Relaxed structures from a DFT study of Ni on In's site in InN (P63mc)

They can include metastable forms and reference structures, such as a clean host or a free molecule. Learned potentials proposed many of the starting structures, and made any amorphous part.

A periodic cell (In69N70Ni, charge +1, atomic moments summing to 1.8 μB), relaxed in r2SCAN:
140
Lattice="10.6423 6.1444 -5.7219 3.5474 12.2887 5.7219 12.4161 -3.0722 5.7219" pbc="T T T"
N 10.649 8.193 -3.773
N 8.878 5.125 -3.574
N 12.418 5.116 -3.573
In 7.099 4.103 -2.882
In 10.646 4.091 -2.875
In 8.891 7.186 -2.93
In 12.395 7.178 -2.936
N 8.88 7.175 -0.75
N 12.406 7.172 -0.753
N 10.641 10.23 -0.753
N 7.097 4.098 -0.713
N 10.648 4.089 -0.706
N 14.207 4.093 -0.702
N 17.788 4.107 -0.701
N 15.964 7.165 -0.713
N 14.192 10.242 -0.714
N 12.415 13.316 -0.714
N 1.606 1.113 -0.646
In 7.077 2.047 -0.026
In 10.645 2.04 -0.011
In 14.183 2.042 -0.008
In 3.494 2.055 -0.017
In 5.322 5.119 -0.023
In 8.875 5.127 -0.033
In 12.423 5.126 -0.032
In 15.987 5.12 -0.018
In 19.571 5.142 -0.015
In 7.103 8.195 -0.033
In 10.646 8.194 -0.022
In 14.184 8.189 -0.036
In 17.734 8.196 -0.022
In 8.876 11.268 -0.032
In 12.41 11.261 -0.036
In 15.968 11.267 -0.025
In 14.192 14.335 -0.022
N 7.09 2.048 2.144
N 3.547 2.05 2.145
N 1.773 5.115 2.144
N 5.32 5.121 2.146
N 8.873 5.122 2.141
N 12.417 5.124 2.143
N 19.516 5.127 2.149
N 7.098 8.196 2.141
N 10.643 8.194 2.148
N 14.185 8.188 2.137
N 17.732 8.189 2.149
N 21.281 8.195 2.148
N 8.872 11.265 2.142
N 12.409 11.264 2.136
N 15.962 11.265 2.146
N 19.514 11.265 2.147
N 14.184 14.336 2.147
N 17.739 14.34 2.147
N 5.327 -1.027 2.155
N 10.655 2.036 2.167
N 14.173 2.034 2.171
N 17.738 2.049 2.152
N 15.963 5.115 2.155
N 10.639 14.342 2.153
In 5.317 1.023 2.84
In 8.864 1.026 2.838
In 15.963 1.023 2.84
In 3.548 4.096 2.841
In 7.097 4.097 2.835
In 10.646 4.092 2.835
In 14.184 4.09 2.839
In 17.743 4.098 2.84
In 23.052 7.142 2.787
In 5.323 7.17 2.835
In 8.869 7.17 2.841
In 12.416 7.17 2.844
In 15.957 7.168 2.842
In 19.506 7.176 2.846
In 7.093 10.247 2.836
In 10.642 10.242 2.845
In 14.184 10.238 2.826
In 17.738 10.24 2.832
In 21.285 10.243 2.844
In 8.861 13.313 2.839
In 12.412 13.309 2.842
In 15.963 13.315 2.833
In 19.507 13.311 2.847
In 17.741 16.385 2.846
In 12.411 0.98 2.875
N 8.865 1.029 5.006
N 15.962 1.021 5.008
N 14.171 4.049 5.015
N 7.1 4.097 5.005
N 10.657 4.059 5.01
N 17.738 4.095 5.01
N 5.325 7.172 5.005
N 8.87 7.167 5.012
N 12.418 7.164 5.019
N 15.956 7.158 5.019
N 19.508 7.176 5.015
N 3.552 10.239 5.007
N 10.64 10.243 5.018
N 14.187 10.238 4.997
N 17.74 10.237 5.001
N 7.072 10.268 5.011
N 21.293 10.257 5.018
N 8.826 13.319 5.014
N 12.408 13.31 5.017
N 15.964 13.315 5.001
N 19.517 13.315 5.024
N 23.097 13.354 5.02
N 10.814 -1.942 5.068
N 12.403 0.83 5.071
Ni 12.416 -1.025 5.71
In 10.655 2.002 5.704
In 14.17 1.99 5.704
In 8.879 5.111 5.697
In 12.414 5.114 5.705
In 15.952 5.102 5.696
In 7.094 8.205 5.697
In 10.642 8.192 5.71
In 14.189 8.201 5.712
In 17.731 8.197 5.711
In 5.294 11.302 5.705
In 8.863 11.267 5.705
In 12.422 11.26 5.711
In 15.963 11.264 5.677
In 19.504 11.26 5.713
In 23.07 11.286 5.703
In 21.296 14.344 5.705
In 24.882 14.385 5.706
N 15.964 11.263 7.832
N 12.417 5.126 7.877
N 15.959 5.116 7.866
N 10.642 8.192 7.883
N 14.193 8.212 7.891
N 17.732 8.21 7.889
N 12.434 11.258 7.89
N 19.491 11.257 7.892
In 14.185 4.091 8.561
In 12.421 7.177 8.567
In 15.963 7.164 8.56
In 10.652 10.242 8.568
In 14.226 10.264 8.593
In 17.699 10.259 8.601

A periodic cell (In69N70Ni, charge +2, atomic moments summing to 1 μB), relaxed in r2SCAN:
140
Lattice="10.6423 6.1444 -5.7219 3.5474 12.2887 5.7219 12.4161 -3.0722 5.7219" pbc="T T T"
N 10.632 8.204 -3.808
N 8.88 5.128 -3.579
N 12.415 5.125 -3.584
In 7.098 4.102 -2.89
In 10.647 4.091 -2.881
In 8.884 7.184 -2.929
In 12.393 7.181 -2.944
N 8.883 7.175 -0.756
N 12.396 7.177 -0.768
N 10.641 10.223 -0.76
N 1.585 1.125 -0.652
N 7.097 4.097 -0.72
N 10.649 4.085 -0.71
N 14.205 4.095 -0.71
N 17.791 4.104 -0.706
N 15.962 7.165 -0.723
N 14.192 10.24 -0.722
N 12.416 13.313 -0.72
In 7.074 2.047 -0.032
In 10.644 2.035 -0.013
In 14.182 2.043 -0.015
In 3.493 2.057 -0.033
In 5.322 5.118 -0.028
In 8.875 5.123 -0.038
In 12.421 5.128 -0.041
In 15.987 5.121 -0.024
In 19.57 5.134 -0.018
In 7.101 8.194 -0.038
In 10.642 8.194 -0.015
In 14.181 8.188 -0.043
In 17.735 8.191 -0.026
In 8.877 11.267 -0.038
In 12.41 11.26 -0.041
In 15.97 11.265 -0.03
In 14.191 14.332 -0.026
N 3.538 2.049 2.132
N 7.091 2.045 2.139
N 17.737 2.048 2.145
N 1.769 5.112 2.138
N 5.32 5.118 2.14
N 8.876 5.12 2.135
N 12.417 5.127 2.133
N 15.96 5.113 2.149
N 19.516 5.126 2.145
N 7.099 8.195 2.136
N 10.643 8.193 2.149
N 14.182 8.186 2.13
N 17.729 8.187 2.143
N 21.279 8.195 2.144
N 8.875 11.264 2.135
N 12.409 11.264 2.132
N 15.961 11.264 2.142
N 19.514 11.264 2.143
N 14.185 14.337 2.145
N 17.737 14.343 2.143
N 5.331 -1.027 2.15
N 10.661 2.031 2.172
N 14.167 2.031 2.169
N 10.641 14.341 2.151
In 5.316 1.022 2.829
In 8.863 1.026 2.835
In 15.965 1.024 2.83
In 3.548 4.097 2.834
In 7.098 4.096 2.83
In 10.65 4.092 2.83
In 14.182 4.089 2.831
In 17.74 4.096 2.833
In 5.324 7.169 2.829
In 8.868 7.167 2.84
In 12.416 7.169 2.845
In 15.955 7.166 2.836
In 19.502 7.176 2.843
In 23.05 7.152 2.788
In 7.096 10.247 2.828
In 10.642 10.243 2.844
In 14.184 10.236 2.82
In 17.738 10.238 2.827
In 21.286 10.247 2.84
In 8.861 13.311 2.831
In 12.413 13.308 2.839
In 15.964 13.315 2.827
In 19.507 13.311 2.84
In 17.743 16.387 2.836
In 12.416 0.975 2.872
N 8.872 1.022 5.003
N 15.959 1.021 4.998
N 14.168 4.047 5.005
N 7.1 4.091 5
N 10.662 4.054 5.004
N 17.738 4.092 5.002
N 5.322 7.17 5
N 8.867 7.163 5.01
N 12.417 7.161 5.018
N 15.953 7.154 5.014
N 19.508 7.175 5.011
N 3.551 10.239 5.001
N 10.641 10.242 5.018
N 14.185 10.234 4.994
N 17.74 10.233 4.998
N 7.072 10.271 5.004
N 21.295 10.256 5.013
N 8.822 13.317 5.005
N 12.406 13.307 5.018
N 15.962 13.313 4.999
N 19.514 13.314 5.019
N 23.095 13.353 5.016
N 10.838 -1.941 5.088
N 12.413 0.802 5.089
Ni 12.417 -1.025 5.711
In 10.656 2.001 5.702
In 14.175 1.995 5.698
In 8.878 5.106 5.695
In 12.415 5.111 5.704
In 15.953 5.098 5.691
In 7.09 8.204 5.692
In 10.638 8.189 5.707
In 14.188 8.196 5.71
In 17.729 8.192 5.705
In 5.291 11.297 5.69
In 8.861 11.267 5.7
In 12.422 11.256 5.712
In 15.963 11.259 5.666
In 19.505 11.259 5.706
In 23.072 11.283 5.7
In 21.294 14.341 5.698
In 24.878 14.372 5.702
N 15.965 11.262 7.83
N 12.418 5.129 7.874
N 15.959 5.114 7.86
N 10.642 8.192 7.878
N 14.195 8.216 7.894
N 17.732 8.208 7.885
N 12.444 11.255 7.897
N 19.489 11.256 7.888
In 14.185 4.093 8.555
In 12.421 7.179 8.564
In 15.964 7.16 8.553
In 10.655 10.239 8.564
In 14.233 10.26 8.594
In 17.704 10.253 8.586

A periodic cell (In69N70Ni, atomic moments summing to 2.6 μB), relaxed in r2SCAN:
140
Lattice="10.6423 6.1444 -5.7219 3.5474 12.2887 5.7219 12.4161 -3.0722 5.7219" pbc="T T T"
N 10.642 8.193 -3.756
N 8.873 5.122 -3.569
N 12.416 5.118 -3.57
In 7.097 4.101 -2.883
In 10.643 4.092 -2.877
In 8.895 7.184 -2.927
In 12.39 7.182 -2.931
N 7.096 4.097 -0.711
N 10.646 4.09 -0.705
N 14.202 4.095 -0.704
N 17.776 4.105 -0.7
N 8.877 7.173 -0.744
N 12.405 7.172 -0.748
N 15.963 7.166 -0.713
N 10.64 10.229 -0.748
N 14.19 10.241 -0.711
N 12.413 13.314 -0.713
N 1.62 1.11 -0.644
In 7.077 2.048 -0.023
In 10.642 2.042 -0.008
In 14.184 2.045 -0.006
In 3.493 2.054 -0.02
In 5.32 5.12 -0.02
In 8.872 5.126 -0.031
In 12.421 5.128 -0.031
In 15.982 5.119 -0.016
In 19.567 5.129 -0.016
In 7.102 8.193 -0.031
In 10.642 8.192 -0.022
In 14.182 8.187 -0.035
In 17.737 8.19 -0.02
In 8.877 11.265 -0.031
In 12.407 11.261 -0.035
In 15.966 11.266 -0.024
In 14.187 14.338 -0.02
N 3.545 2.05 2.149
N 7.093 2.047 2.148
N 1.773 5.118 2.149
N 8.875 5.121 2.145
N 12.417 5.123 2.144
N 7.098 8.199 2.145
N 10.643 8.193 2.149
N 14.184 8.188 2.14
N 8.871 11.265 2.144
N 12.409 11.263 2.14
N 15.962 11.264 2.148
N 19.513 11.265 2.15
N 17.738 14.34 2.15
N 5.328 -1.027 2.156
N 10.656 2.035 2.168
N 14.172 2.034 2.17
N 17.735 2.047 2.153
N 5.323 5.122 2.151
N 15.961 5.116 2.157
N 19.514 5.125 2.153
N 17.732 8.19 2.151
N 21.282 8.194 2.151
N 10.636 14.338 2.156
N 14.184 14.334 2.151
In 5.317 1.024 2.838
In 8.866 1.024 2.842
In 15.962 1.024 2.843
In 3.548 4.097 2.84
In 7.099 4.097 2.836
In 10.648 4.09 2.839
In 14.184 4.088 2.842
In 17.741 4.097 2.839
In 23.057 7.14 2.791
In 5.323 7.172 2.836
In 8.868 7.169 2.841
In 12.415 7.167 2.846
In 15.957 7.167 2.844
In 19.507 7.172 2.845
In 7.092 10.25 2.839
In 10.64 10.241 2.846
In 14.184 10.238 2.829
In 17.738 10.239 2.836
In 21.287 10.242 2.844
In 8.858 13.313 2.842
In 12.412 13.309 2.844
In 15.962 13.315 2.836
In 19.509 13.312 2.847
In 17.739 16.387 2.844
In 12.413 0.984 2.887
N 8.868 1.025 5.011
N 15.964 1.024 5.011
N 7.098 4.094 5.008
N 10.654 4.065 5.014
N 14.177 4.061 5.016
N 17.738 4.096 5.011
N 5.321 7.172 5.009
N 8.865 7.166 5.014
N 12.416 7.164 5.019
N 15.957 7.162 5.02
N 19.508 7.175 5.017
N 3.548 10.239 5.011
N 10.638 10.242 5.019
N 14.184 10.237 5
N 17.739 10.238 5.005
N 7.074 10.267 5.014
N 21.289 10.252 5.018
N 8.831 13.319 5.016
N 12.407 13.31 5.019
N 15.962 13.316 5.006
N 19.513 13.314 5.022
N 23.086 13.342 5.022
N 10.796 -1.959 5.079
N 12.414 0.847 5.078
Ni 12.417 -1.024 5.715
In 10.662 2.002 5.703
In 14.168 1.998 5.702
In 8.877 5.109 5.7
In 12.417 5.111 5.707
In 15.954 5.105 5.698
In 7.089 8.206 5.7
In 10.639 8.191 5.709
In 14.187 8.197 5.716
In 17.731 8.196 5.714
In 5.291 11.305 5.703
In 8.861 11.27 5.707
In 12.419 11.26 5.716
In 15.961 11.264 5.684
In 19.505 11.262 5.716
In 23.066 11.282 5.705
In 21.293 14.342 5.705
In 24.867 14.381 5.706
N 15.962 11.265 7.839
N 12.416 5.129 7.878
N 15.961 5.12 7.87
N 10.642 8.193 7.881
N 14.193 8.214 7.892
N 17.732 8.212 7.89
N 12.436 11.257 7.892
N 19.489 11.257 7.892
In 14.187 4.093 8.56
In 12.422 7.178 8.571
In 15.962 7.167 8.564
In 10.653 10.242 8.571
In 14.224 10.261 8.611
In 17.7 10.26 8.609

A periodic cell (In69N70Ni, charge +3), relaxed in r2SCAN:
140
Lattice="10.6423 6.1444 -5.7219 3.5474 12.2887 5.7219 12.4161 -3.0722 5.7219" pbc="T T T"
N 11.129 7.917 -4.759
N 8.885 5.132 -3.592
N 12.444 5.082 -3.529
N 10.797 8.098 -3.538
In 7.097 4.089 -2.891
In 10.618 4.084 -2.843
In 8.761 7.111 -2.832
In 12.631 7.042 -2.725
N 7.095 4.099 -0.719
N 10.642 4.103 -0.695
N 14.198 4.094 -0.685
N 17.747 4.102 -0.698
N 8.884 7.169 -0.705
N 15.97 7.168 -0.679
N 10.646 10.216 -0.705
N 14.195 10.239 -0.68
N 12.408 13.296 -0.724
N 12.441 7.149 -0.629
In 14.201 2.041 -0.016
In 7.134 2.056 -0.019
In 10.636 2.05 -0.018
In 8.87 5.113 0.005
In 12.421 5.082 0.04
In 15.975 5.118 0.004
In 19.514 5.148 -0.032
In 5.347 5.154 -0.013
In 7.1 8.194 0.002
In 10.653 8.181 0.013
In 14.221 8.202 0.038
In 17.738 8.208 0.013
In 8.873 11.264 -0.007
In 12.418 11.259 -0.001
In 15.973 11.268 0.01
In 14.166 14.299 -0.022
In 3.784 2.199 0.112
N 7.108 2.058 2.142
N 10.638 2.056 2.145
N 1.776 5.09 2.139
N 19.519 5.127 2.145
N 21.284 8.174 2.147
N 10.643 14.336 2.148
N 17.749 14.324 2.147
N 14.186 14.35 2.141
N 5.33 -1.027 2.173
N 3.596 2.042 2.203
N 14.2 2.044 2.153
N 17.747 2.049 2.155
N 5.316 5.112 2.152
N 8.864 5.121 2.162
N 12.414 5.107 2.19
N 15.963 5.116 2.169
N 7.098 8.191 2.168
N 10.645 8.188 2.166
N 14.191 8.187 2.187
N 17.737 8.194 2.185
N 8.871 11.262 2.16
N 12.408 11.263 2.156
N 15.963 11.264 2.182
N 19.507 11.25 2.172
In 8.877 1.027 2.844
In 12.415 1.043 2.8
In 15.971 1.039 2.827
In 17.729 4.097 2.841
In 7.111 10.236 2.839
In 14.179 10.237 2.844
In 21.289 10.242 2.835
In 8.884 13.301 2.833
In 12.418 13.308 2.835
In 15.962 13.324 2.831
In 19.526 13.302 2.841
In 5.402 1.002 2.893
In 3.554 4.121 2.892
In 7.095 4.099 2.859
In 10.633 4.093 2.865
In 14.193 4.09 2.861
In 5.327 7.162 2.853
In 8.875 7.163 2.857
In 12.416 7.159 2.861
In 15.962 7.16 2.859
In 19.508 7.169 2.854
In 23.055 7.281 2.891
In 10.645 10.233 2.854
In 17.736 10.24 2.876
In 17.797 16.334 2.886
N 10.651 -1.993 4.964
N 8.845 1.04 5.011
N 12.375 0.987 4.968
N 15.956 1.029 5.006
N 7.091 4.102 5.025
N 10.639 4.085 5.03
N 14.186 4.056 5.03
N 17.748 4.104 5.01
N 15.957 7.142 5.029
N 5.321 7.175 5.024
N 8.883 7.16 5.022
N 12.418 7.155 5.025
N 19.527 7.159 5.022
N 3.533 10.245 5.001
N 10.632 10.235 5.019
N 14.167 10.229 5.009
N 21.31 10.23 5.009
N 7.104 10.254 5.016
N 8.86 13.298 5.012
N 12.418 13.307 5.001
N 15.964 13.341 4.998
N 19.528 13.321 5.015
N 23.086 13.33 5.016
N 17.742 10.235 5.082
Ni 12.068 -0.823 5.326
In 15.92 11.291 5.618
In 10.624 2.033 5.693
In 14.144 2.003 5.689
In 8.87 5.11 5.719
In 12.415 5.108 5.704
In 15.954 5.094 5.708
In 17.736 8.146 5.666
In 7.117 8.154 5.706
In 10.654 8.186 5.714
In 14.186 8.182 5.696
In 8.887 11.254 5.737
In 12.404 11.262 5.7
In 19.555 11.28 5.659
In 23.072 11.279 5.695
In 21.303 14.347 5.702
In 24.841 14.398 5.679
In 5.307 10.98 5.823
N 15.923 11.29 7.809
N 12.421 5.111 7.875
N 15.971 5.108 7.881
N 10.649 8.188 7.881
N 14.193 8.184 7.87
N 17.738 8.177 7.888
N 12.408 11.273 7.867
N 19.528 11.27 7.882
In 17.706 10.26 8.167
In 14.192 4.093 8.549
In 15.948 7.154 8.544
In 14.172 10.232 8.517
In 12.419 7.16 8.564
In 10.659 10.228 8.578

A periodic cell (In35N36Ni, charge +3), relaxed in HSE06:
72
Lattice="10.6423 0 0 5.3212 9.2165 0 0 0 11.4437" pbc="T T T"
In 3.819 2.204 0.105
In 7.102 7.867 0.102
N 11.107 1.792 0.915
N 10.796 1.959 2.132
N 7.11 2.054 2.108
N 5.323 5.117 2.123
N 8.867 5.101 2.109
N 12.43 5.098 2.112
N 10.667 8.176 2.138
N 14.216 8.189 2.111
N 3.597 2.038 2.187
N 7.128 8.153 2.184
In 7.092 4.095 2.833
In 10.646 4.226 2.85
In 12.442 7.151 2.817
In 8.755 0.95 2.853
In 5.386 0.987 2.857
In 3.555 4.12 2.865
In 5.304 7.145 2.863
In 8.932 7.127 2.856
In 1.972 0.907 2.971
N 5.364 1.006 5.004
N 8.881 1.016 4.97
N 3.565 4.103 5.008
N 7.108 4.093 4.99
N 10.66 4.099 4.971
N 8.909 7.146 5.003
N 5.331 7.156 5.006
N 12.441 7.161 4.979
N 1.819 1.001 5.103
In 10.627 2.064 5.618
In 3.637 2.075 5.673
In 7.115 2.059 5.7
In 5.343 5.112 5.703
In 8.873 5.104 5.699
In 12.438 5.129 5.694
In 7.122 8.107 5.673
In 10.678 8.177 5.701
In 14.201 8.178 5.694
N 10.619 2.061 7.8
N 3.568 2.049 7.87
N 7.092 2.045 7.859
N 5.322 5.114 7.868
N 8.865 5.116 7.857
N 12.424 5.118 7.853
N 7.104 8.164 7.869
N 10.649 8.184 7.866
N 14.196 8.182 7.852
In 1.763 1.025 8.091
In 5.338 1.004 8.543
In 8.86 1.007 8.51
In 3.546 4.104 8.531
In 7.094 4.091 8.544
In 10.65 4.109 8.51
In 5.312 7.158 8.53
In 8.892 7.155 8.544
In 12.423 7.163 8.55
N 5.32 1.009 10.722
N 8.882 1.045 10.676
N 3.53 4.091 10.71
N 7.071 4.109 10.717
N 10.636 4.089 10.673
N 5.32 7.186 10.709
N 8.887 7.172 10.721
N 12.436 7.165 10.72
Ni 10.254 2.284 11.05
In 7.145 2.063 11.385
In 5.309 5.127 11.404
In 8.881 5.068 11.387
In 12.392 5.108 11.387
In 10.672 8.177 11.423
In 14.198 8.23 11.387

A periodic cell (In35N36Ni, charge +2, net moment 1 μB), relaxed in HSE06:
72
Lattice="10.6423 0 0 5.3212 9.2165 0 0 0 11.4437" pbc="T T T"
N 10.644 2.052 1.963
N 3.552 2.05 2.153
N 7.096 2.051 2.152
N 5.324 5.119 2.163
N 8.868 5.121 2.152
N 12.424 5.12 2.153
N 7.097 8.189 2.152
N 10.647 8.191 2.163
N 14.196 8.19 2.153
In 1.759 1.03 2.793
In 8.883 1.03 2.798
In 10.642 4.077 2.796
In 5.324 1.021 2.851
In 3.549 4.094 2.857
In 7.097 4.095 2.856
In 5.324 7.167 2.856
In 8.87 7.166 2.851
In 12.418 7.165 2.852
N 1.772 1.032 4.973
N 5.328 1.031 5.024
N 8.884 1.032 4.976
N 3.552 4.097 5.028
N 7.107 4.098 5.027
N 10.65 4.091 4.976
N 5.33 7.176 5.026
N 8.874 7.171 5.025
N 12.428 7.17 5.026
In 3.544 2.045 5.708
In 7.114 2.046 5.708
In 10.651 2.051 5.69
In 5.33 5.123 5.708
In 8.888 5.117 5.709
In 12.413 5.116 5.709
In 7.103 8.208 5.709
In 10.651 8.196 5.711
In 14.199 8.207 5.708
N 10.644 2.046 7.848
N 3.534 2.036 7.892
N 7.112 2.036 7.893
N 5.323 5.118 7.878
N 8.888 5.109 7.894
N 12.401 5.11 7.894
N 7.098 8.209 7.893
N 10.645 8.19 7.884
N 14.191 8.208 7.893
In 1.747 1.038 8.605
In 5.324 1.021 8.569
In 8.901 1.037 8.601
In 3.548 4.093 8.563
In 7.098 4.093 8.563
In 10.644 4.057 8.607
In 5.324 7.166 8.564
In 8.871 7.166 8.57
In 12.418 7.166 8.57
N 5.329 1.035 10.748
N 3.557 4.099 10.734
N 7.102 4.101 10.734
N 5.33 7.167 10.735
N 8.871 7.169 10.748
N 12.431 7.167 10.749
N 1.633 1.112 10.806
N 9.022 1.11 10.806
N 10.65 3.927 10.811
Ni 10.647 2.048 11.44
In 3.526 2.064 11.434
In 7.135 2.066 11.433
In 5.333 5.123 11.437
In 8.886 5.096 11.432
In 12.421 5.091 11.434
In 7.082 8.216 11.431
In 10.651 8.196 11.438
In 14.225 8.213 11.433

A periodic cell (In35N36Ni, charge +1, net moment 2 μB), relaxed in HSE06:
72
Lattice="10.6423 0 0 5.3212 9.2165 0 0 0 11.4437" pbc="T T T"
N 10.648 2.049 1.96
N 3.553 2.05 2.15
N 7.098 2.052 2.151
N 5.322 5.117 2.163
N 8.868 5.122 2.152
N 12.423 5.12 2.15
N 7.098 8.187 2.151
N 10.646 8.191 2.163
N 14.197 8.189 2.151
In 1.756 1.029 2.793
In 8.885 1.03 2.8
In 10.641 4.074 2.794
In 5.323 1.021 2.853
In 3.546 4.093 2.86
In 7.098 4.096 2.859
In 5.325 7.167 2.858
In 8.87 7.166 2.855
In 12.418 7.166 2.853
N 1.773 1.03 4.971
N 5.33 1.031 5.025
N 8.884 1.031 4.975
N 3.55 4.096 5.029
N 7.107 4.097 5.028
N 10.649 4.09 4.972
N 5.33 7.175 5.027
N 8.875 7.17 5.027
N 12.428 7.17 5.024
In 3.543 2.043 5.708
In 7.115 2.046 5.71
In 10.653 2.053 5.687
In 5.329 5.124 5.708
In 8.889 5.118 5.71
In 12.411 5.117 5.708
In 7.104 8.209 5.709
In 10.651 8.196 5.712
In 14.2 8.208 5.709
N 10.645 2.045 7.844
N 3.533 2.034 7.893
N 7.113 2.035 7.896
N 5.322 5.116 7.879
N 8.886 5.109 7.895
N 12.4 5.109 7.894
N 7.097 8.208 7.893
N 10.645 8.19 7.885
N 14.192 8.208 7.893
In 1.743 1.038 8.606
In 5.323 1.021 8.568
In 8.903 1.039 8.6
In 3.546 4.092 8.561
In 7.097 4.094 8.563
In 10.643 4.056 8.607
In 5.323 7.166 8.563
In 8.87 7.166 8.569
In 12.418 7.167 8.568
N 5.332 1.035 10.748
N 3.555 4.099 10.732
N 7.1 4.102 10.734
N 5.33 7.166 10.735
N 8.873 7.169 10.748
N 12.432 7.169 10.748
N 1.625 1.113 10.808
N 9.034 1.117 10.805
N 10.647 3.922 10.806
In 3.525 2.065 11.435
In 7.138 2.07 11.435
Ni 10.647 2.05 11.439
In 5.331 5.125 11.439
In 8.886 5.096 11.433
In 12.42 5.093 11.435
In 7.082 8.218 11.433
In 10.653 8.197 11.441
In 14.229 8.216 11.434

A periodic cell (In35N36Ni, net moment 3 μB), relaxed in HSE06:
72
Lattice="10.6423 0 0 5.3212 9.2165 0 0 0 11.4437" pbc="T T T"
N 10.644 2.046 1.97
N 3.553 2.049 2.154
N 7.095 2.05 2.154
N 5.324 5.119 2.165
N 8.868 5.12 2.153
N 12.423 5.119 2.154
N 7.098 8.187 2.153
N 10.646 8.191 2.164
N 14.194 8.186 2.155
In 1.756 1.034 2.788
In 5.323 1.024 2.849
In 8.89 1.033 2.791
In 10.645 4.071 2.789
In 8.869 7.165 2.849
In 12.42 7.165 2.849
In 3.549 4.094 2.854
In 7.099 4.095 2.855
In 5.325 7.169 2.854
N 1.774 1.032 4.972
N 5.33 1.031 5.025
N 8.884 1.031 4.975
N 3.553 4.097 5.027
N 7.108 4.098 5.028
N 10.651 4.09 4.973
N 5.331 7.176 5.027
N 8.874 7.17 5.025
N 12.428 7.17 5.025
In 3.543 2.045 5.707
In 7.116 2.045 5.71
In 10.651 2.051 5.691
In 5.33 5.124 5.707
In 8.891 5.117 5.71
In 12.412 5.116 5.708
In 7.104 8.211 5.709
In 10.651 8.196 5.71
In 14.199 8.21 5.709
N 10.644 2.044 7.847
N 3.534 2.036 7.89
N 7.112 2.036 7.893
N 5.324 5.118 7.877
N 8.888 5.11 7.893
N 12.402 5.109 7.891
N 7.099 8.209 7.891
N 10.645 8.19 7.883
N 14.191 8.207 7.891
In 1.745 1.041 8.614
In 5.322 1.022 8.572
In 8.901 1.039 8.611
In 3.548 4.093 8.566
In 7.099 4.094 8.567
In 10.645 4.057 8.614
In 5.324 7.168 8.566
In 8.87 7.166 8.574
In 12.418 7.165 8.572
N 5.328 1.036 10.749
N 3.56 4.102 10.734
N 7.102 4.102 10.736
N 5.331 7.169 10.736
N 8.871 7.168 10.749
N 12.431 7.166 10.749
N 1.638 1.115 10.807
N 9.014 1.107 10.806
N 10.654 3.93 10.806
Ni 10.644 2.048 11.44
In 3.519 2.062 11.431
In 7.136 2.062 11.432
In 5.331 5.125 11.436
In 8.89 5.091 11.43
In 12.414 5.087 11.431
In 7.081 8.223 11.429
In 10.65 8.196 11.437
In 14.222 8.219 11.432

A periodic cell (In35N36Ni, charge -1, net moment 2 μB), relaxed in HSE06:
72
Lattice="10.6423 0 0 5.3212 9.2165 0 0 0 11.4437" pbc="T T T"
N 10.645 2.05 2.048
N 3.553 2.046 2.155
N 7.094 2.049 2.159
N 5.319 5.117 2.163
N 8.862 5.122 2.161
N 12.418 5.123 2.159
N 7.096 8.184 2.159
N 10.644 8.191 2.159
N 14.192 8.19 2.159
In 1.742 1.04 2.793
In 5.324 1.026 2.843
In 8.906 1.046 2.795
In 3.542 4.091 2.846
In 7.096 4.093 2.849
In 10.64 4.058 2.795
In 5.321 7.169 2.847
In 8.868 7.166 2.845
In 12.421 7.167 2.845
N 1.778 1.029 4.986
N 5.331 1.028 5.021
N 8.881 1.03 4.99
N 3.551 4.098 5.022
N 7.101 4.098 5.024
N 10.65 4.096 4.989
N 5.327 7.172 5.022
N 8.877 7.171 5.022
N 12.426 7.172 5.023
In 3.545 2.044 5.705
In 7.115 2.045 5.71
In 10.652 2.053 5.701
In 5.326 5.123 5.711
In 8.886 5.117 5.707
In 12.412 5.119 5.71
In 7.102 8.207 5.704
In 10.651 8.197 5.713
In 14.198 8.21 5.712
N 3.543 2.038 7.879
N 7.107 2.04 7.885
N 10.651 2.048 7.862
N 5.319 5.116 7.88
N 8.875 5.114 7.88
N 12.407 5.114 7.885
N 7.097 8.193 7.876
N 10.645 8.19 7.884
N 14.192 8.203 7.886
In 1.761 1.023 8.617
In 5.324 1.025 8.58
In 8.896 1.038 8.625
In 3.542 4.089 8.572
In 7.098 4.093 8.573
In 10.638 4.075 8.625
In 5.323 7.168 8.572
In 8.867 7.164 8.58
In 12.421 7.166 8.581
N 5.341 1.035 10.75
N 3.547 4.094 10.741
N 7.094 4.103 10.741
N 5.328 7.163 10.741
N 8.874 7.166 10.748
N 1.739 1.031 10.77
N 8.956 1.076 10.782
N 10.632 4.044 10.782
N 12.438 7.173 10.751
In 3.524 2.034 11.422
In 7.152 2.048 11.426
Ni 10.684 2.065 11.413
In 5.319 5.119 11.431
In 8.891 5.101 11.428
In 12.393 5.1 11.426
In 7.094 8.216 11.426
In 10.651 8.195 11.425
In 14.218 8.242 11.426
